Crystal record: Sn2GeSi5 (P1)

This crystal was modelled from Sn3Si5 (Cm; itself made from Si by substitution) by replacing 33.3% of the Sn by Ge in an ordered pattern.

We optimised the atoms and lattice with plane-wave PBEsol in GPAW. We then ran the hybrid PBE0 (VASP) and SCAN (VASP) on the result. For comparison we relaxed it with the machine-learned potential PET-OMAD-S.

Computing times, on virtual CPUs of a shared server
Method | k-points | One run
PBEsol (GPAW) | 4×4×4 | 3.9 min on 6 CPUs
SCAN (VASP) | 4×4×4 | not given
PBE0 (VASP) | 2×2×2 | not given
PET-OMAD-S | n/a | under 1 s on 1 CPU
One run is the wall time to compute the 16-atom cell from scratch, at fixed geometry with those k-points, plus any analysis of its bands, orbitals and charges, which differs between methods.

The crystal is triclinic (P1). Its primitive cell in fractional coordinates:
a, b, c = 7.024, 8.112, 8.111 Å; α, β, γ = 60.05°, 89.75°, 106.55°
Si 0.3609 0.6311 0.949
Si 0.3849 0.1374 0.4464
Si 0.2418 0.7538 0.1155
Si 0.2464 0.2367 0.6303
Si 0.8543 0.6097 0.6844
Si 0.8564 0.1178 0.1887
Si 0.8876 0.6262 0.1962
Si 0.8881 0.1396 0.6822
Si 0.7524 0.2464 0.871
Si 0.7701 0.7543 0.3687
Ge 0.3819 0.1182 0.9268
Ge 0.7551 0.2549 0.3784
Sn 0.3868 0.6194 0.4258
Sn 0.2471 0.2486 0.1283
Sn 0.2407 0.7544 0.6299
Sn 0.7453 0.7515 0.8784

Property | Method and value
Band gap (eV) | PBEsol gives 0.07, PBE0 gives 1.43, SCAN gives 0.33
Formation energy (eV/atom) | PBEsol gives 0.102, PET-OMAD-S gives 0.101
Volume per atom (Å³) | PBEsol gives 23.61, PET-OMAD-S gives 23.52
Bulk modulus (GPa) | PET-OMAD-S gives 68
Harmonic-mean hole mass (m_e) | SCAN gives 0.15

The PBEsol gap is so narrow that the bands may be crossed or inverted.

At 0 K, PET-OMAD-S finds no imaginary vibration at the zone centre. In PBEsol it is unstable against its elements.